Relaxed structures: Sn3GeSe4

Biaxial strain was applied to Sn3GeSe4 in the (001) plane. Positive strain is tensile. Indices refer to the conventional cell of the ordered crystal (Pm). The atoms and the rest of the lattice relaxed, so that the only stress is the imposed one.

Sn3GeSe4 (Pm), relaxed in rev-vdW-DF2 (VASP):
{"group": "Pm", "cell": {"a": 4.443, "b": 4.121, "c": 11.494, "beta": 90.27}, "sites": [["Ge", "1a", 0.8777, 0, 0.1258], ["Se", "1a", 0.5279, 0, 0.8588], ["Se", "1a", 0.9743, 0, 0.3465], ["Se", "1b", 0.0249, 0.5, 0.6435], ["Se", "1b", 0.5004, 0.5, 0.1389], ["Sn", "1a", 0.5962, 0, 0.6209], ["Sn", "1b", 0.0997, 0.5, 0.8872], ["Sn", "1b", 0.3989, 0.5, 0.3784]]}

Sn3GeSe4 (Pm), relaxed in optB88-vdW (SIESTA):
{"group": "Pm", "cell": {"a": 4.555, "b": 4.187, "c": 11.743, "beta": 90.2}, "sites": [["Ge", "1a", 0.8652, 0, 0.1259], ["Se", "1a", 0.5361, 0, 0.8583], ["Se", "1a", 0.9653, 0, 0.3461], ["Se", "1b", 0.0327, 0.5, 0.6439], ["Se", "1b", 0.4918, 0.5, 0.1398], ["Sn", "1a", 0.612, 0, 0.6215], ["Sn", "1b", 0.1149, 0.5, 0.8863], ["Sn", "1b", 0.382, 0.5, 0.3781]]}

Sn3GeSe4 (Pm), -1% biaxial strain in the (001) plane, relaxed in r2SCAN+rVV10 (VASP):
{"group": "Pm", "cell": {"a": 4.529, "b": 4.003, "c": 11.442, "beta": 90.19}, "sites": [["Ge", "1a", 0.872, 0, 0.1244], ["Se", "1a", 0.5192, 0, 0.8558], ["Se", "1a", 0.9809, 0, 0.3432], ["Se", "1b", 0.0164, 0.5, 0.647], ["Se", "1b", 0.5076, 0.5, 0.1417], ["Sn", "1a", 0.6051, 0, 0.6193], ["Sn", "1b", 0.1086, 0.5, 0.8892], ["Sn", "1b", 0.3902, 0.5, 0.3794]]}

Sn3GeSe4 (Pm), -1% biaxial strain in the (001) plane, relaxed in rev-vdW-DF2 (VASP):
{"group": "Pm", "cell": {"a": 4.398, "b": 4.08, "c": 11.543, "beta": 90.28}, "sites": [["Ge", "1a", 0.8806, 0, 0.1259], ["Se", "1a", 0.5307, 0, 0.8582], ["Se", "1a", 0.9726, 0, 0.3461], ["Se", "1b", 0.028, 0.5, 0.644], ["Se", "1b", 0.4969, 0.5, 0.139], ["Sn", "1a", 0.5917, 0, 0.6208], ["Sn", "1b", 0.095, 0.5, 0.8875], ["Sn", "1b", 0.4044, 0.5, 0.3785]]}

Sn3GeSe4 (Pm), -1% biaxial strain in the (001) plane, relaxed in optB88-vdW (SIESTA):
{"group": "Pm", "cell": {"a": 4.51, "b": 4.145, "c": 11.798, "beta": 90.24}, "sites": [["Ge", "1a", 0.8663, 0, 0.1261], ["Se", "1a", 0.5415, 0, 0.8577], ["Se", "1a", 0.9614, 0, 0.3458], ["Se", "1b", 0.0372, 0.5, 0.6443], ["Se", "1b", 0.4868, 0.5, 0.1399], ["Sn", "1a", 0.6091, 0, 0.6214], ["Sn", "1b", 0.1132, 0.5, 0.8865], ["Sn", "1b", 0.3847, 0.5, 0.3782]]}

Sn3GeSe4 (Pm), -0.5% biaxial strain in the (001) plane, relaxed in r2SCAN+rVV10 (VASP):
{"group": "Pm", "cell": {"a": 4.552, "b": 4.023, "c": 11.412, "beta": 90.17}, "sites": [["Ge", "1a", 0.8714, 0, 0.1243], ["Se", "1a", 0.5176, 0, 0.856], ["Se", "1a", 0.9819, 0, 0.3434], ["Se", "1b", 0.0145, 0.5, 0.6467], ["Se", "1b", 0.5096, 0.5, 0.1417], ["Sn", "1a", 0.6066, 0, 0.6192], ["Sn", "1b", 0.1107, 0.5, 0.8891], ["Sn", "1b", 0.3878, 0.5, 0.3795]]}

Sn3GeSe4 (Pm), -0.5% biaxial strain in the (001) plane, relaxed in rev-vdW-DF2 (VASP):
{"group": "Pm", "cell": {"a": 4.42, "b": 4.101, "c": 11.517, "beta": 90.28}, "sites": [["Ge", "1a", 0.8793, 0, 0.1259], ["Se", "1a", 0.5293, 0, 0.8585], ["Se", "1a", 0.9734, 0, 0.3464], ["Se", "1b", 0.0264, 0.5, 0.6437], ["Se", "1b", 0.4988, 0.5, 0.139], ["Sn", "1a", 0.5939, 0, 0.6208], ["Sn", "1b", 0.0973, 0.5, 0.8873], ["Sn", "1b", 0.4016, 0.5, 0.3785]]}

Sn3GeSe4 (Pm), -0.5% biaxial strain in the (001) plane, relaxed in optB88-vdW (SIESTA):
{"group": "Pm", "cell": {"a": 4.532, "b": 4.166, "c": 11.771, "beta": 90.21}, "sites": [["Ge", "1a", 0.866, 0, 0.126], ["Se", "1a", 0.5383, 0, 0.8581], ["Se", "1a", 0.9638, 0, 0.3459], ["Se", "1b", 0.0344, 0.5, 0.6442], ["Se", "1b", 0.49, 0.5, 0.1398], ["Sn", "1a", 0.6101, 0, 0.6216], ["Sn", "1b", 0.1137, 0.5, 0.8864], ["Sn", "1b", 0.3838, 0.5, 0.378]]}

Sn3GeSe4 (Pm), +0.5% biaxial strain in the (001) plane, relaxed in r2SCAN+rVV10 (VASP):
{"group": "Pm", "cell": {"a": 4.598, "b": 4.063, "c": 11.352, "beta": 90.16}, "sites": [["Ge", "1a", 0.8698, 0, 0.1241], ["Se", "1a", 0.5141, 0, 0.8563], ["Se", "1a", 0.9842, 0, 0.3438], ["Se", "1b", 0.0109, 0.5, 0.6463], ["Se", "1b", 0.5134, 0.5, 0.1418], ["Sn", "1a", 0.6101, 0, 0.6188], ["Sn", "1b", 0.1139, 0.5, 0.8892], ["Sn", "1b", 0.3836, 0.5, 0.3797]]}

Sn3GeSe4 (Pm), +0.5% biaxial strain in the (001) plane, relaxed in rev-vdW-DF2 (VASP):
{"group": "Pm", "cell": {"a": 4.465, "b": 4.142, "c": 11.472, "beta": 90.27}, "sites": [["Ge", "1a", 0.876, 0, 0.1257], ["Se", "1a", 0.5267, 0, 0.8591], ["Se", "1a", 0.9751, 0, 0.3466], ["Se", "1b", 0.0234, 0.5, 0.6433], ["Se", "1b", 0.5021, 0.5, 0.139], ["Sn", "1a", 0.5986, 0, 0.6209], ["Sn", "1b", 0.1022, 0.5, 0.8871], ["Sn", "1b", 0.3959, 0.5, 0.3784]]}

Sn3GeSe4 (Pm), +0.5% biaxial strain in the (001) plane, relaxed in optB88-vdW (SIESTA):
{"group": "Pm", "cell": {"a": 4.578, "b": 4.208, "c": 11.719, "beta": 90.18}, "sites": [["Ge", "1a", 0.8651, 0, 0.126], ["Se", "1a", 0.534, 0, 0.8585], ["Se", "1a", 0.967, 0, 0.3464], ["Se", "1b", 0.0303, 0.5, 0.6437], ["Se", "1b", 0.4944, 0.5, 0.1398], ["Sn", "1a", 0.6128, 0, 0.6215], ["Sn", "1b", 0.1162, 0.5, 0.8861], ["Sn", "1b", 0.3802, 0.5, 0.378]]}

Sn3GeSe4 (Pm), +1% biaxial strain in the (001) plane, relaxed in r2SCAN+rVV10 (VASP):
{"group": "Pm", "cell": {"a": 4.621, "b": 4.084, "c": 11.323, "beta": 90.17}, "sites": [["Ge", "1a", 0.8681, 0, 0.1238], ["Se", "1a", 0.5126, 0, 0.8564], ["Se", "1a", 0.9858, 0, 0.3437], ["Se", "1b", 0.0093, 0.5, 0.6464], ["Se", "1b", 0.5152, 0.5, 0.1418], ["Sn", "1a", 0.6117, 0, 0.6187], ["Sn", "1b", 0.1157, 0.5, 0.8894], ["Sn", "1b", 0.3816, 0.5, 0.3798]]}

Sn3GeSe4 (Pm), +1% biaxial strain in the (001) plane, relaxed in rev-vdW-DF2 (VASP):
{"group": "Pm", "cell": {"a": 4.487, "b": 4.162, "c": 11.441, "beta": 90.26}, "sites": [["Ge", "1a", 0.8746, 0, 0.1254], ["Se", "1a", 0.5252, 0, 0.8593], ["Se", "1a", 0.9759, 0, 0.3468], ["Se", "1b", 0.0218, 0.5, 0.6431], ["Se", "1b", 0.5039, 0.5, 0.1389], ["Sn", "1a", 0.6009, 0, 0.6207], ["Sn", "1b", 0.1045, 0.5, 0.8873], ["Sn", "1b", 0.3932, 0.5, 0.3785]]}

Sn3GeSe4 (Pm), +1% biaxial strain in the (001) plane, relaxed in optB88-vdW (SIESTA):
{"group": "Pm", "cell": {"a": 4.601, "b": 4.229, "c": 11.687, "beta": 90.21}, "sites": [["Ge", "1a", 0.8644, 0, 0.1258], ["Se", "1a", 0.5319, 0, 0.8587], ["Se", "1a", 0.9689, 0, 0.3465], ["Se", "1b", 0.0276, 0.5, 0.6436], ["Se", "1b", 0.497, 0.5, 0.1398], ["Sn", "1a", 0.6136, 0, 0.6214], ["Sn", "1b", 0.1178, 0.5, 0.8862], ["Sn", "1b", 0.3789, 0.5, 0.3781]]}

Sn3GeSe4 (Pm), +1% biaxial strain in the (001) plane, other dimensions held, relaxed in r2SCAN+rVV10 (VASP):
{"group": "Pm", "cell": {"a": 4.621, "b": 4.084, "c": 11.384, "beta": 90.17}, "sites": [["Ge", "1a", 0.8684, 0, 0.1246], ["Se", "1a", 0.5129, 0, 0.8561], ["Se", "1a", 0.9855, 0, 0.3435], ["Se", "1b", 0.0096, 0.5, 0.6467], ["Se", "1b", 0.5149, 0.5, 0.1422], ["Sn", "1a", 0.6116, 0, 0.6194], ["Sn", "1b", 0.1153, 0.5, 0.8885], ["Sn", "1b", 0.3819, 0.5, 0.3789]]}

Sn3GeSe4 (Pm), +1% biaxial strain in the (001) plane, other dimensions held, relaxed in rev-vdW-DF2 (VASP):
{"group": "Pm", "cell": {"a": 4.487, "b": 4.162, "c": 11.494, "beta": 90.28}, "sites": [["Ge", "1a", 0.8743, 0, 0.1262], ["Se", "1a", 0.526, 0, 0.859], ["Se", "1a", 0.9753, 0, 0.3467], ["Se", "1b", 0.0224, 0.5, 0.6433], ["Se", "1b", 0.503, 0.5, 0.1392], ["Sn", "1a", 0.601, 0, 0.6212], ["Sn", "1b", 0.1049, 0.5, 0.8865], ["Sn", "1b", 0.3931, 0.5, 0.3779]]}

Sn3GeSe4 (Pm), +1% biaxial strain in the (001) plane, other dimensions held, relaxed in optB88-vdW (SIESTA):
{"group": "Pm", "cell": {"a": 4.601, "b": 4.229, "c": 11.742, "beta": 90.22}, "sites": [["Ge", "1a", 0.8633, 0, 0.1264], ["Se", "1a", 0.5337, 0, 0.8585], ["Se", "1a", 0.9674, 0, 0.3463], ["Se", "1b", 0.0287, 0.5, 0.6438], ["Se", "1b", 0.4953, 0.5, 0.1401], ["Sn", "1a", 0.6143, 0, 0.6219], ["Sn", "1b", 0.1193, 0.5, 0.8855], ["Sn", "1b", 0.378, 0.5, 0.3775]]}
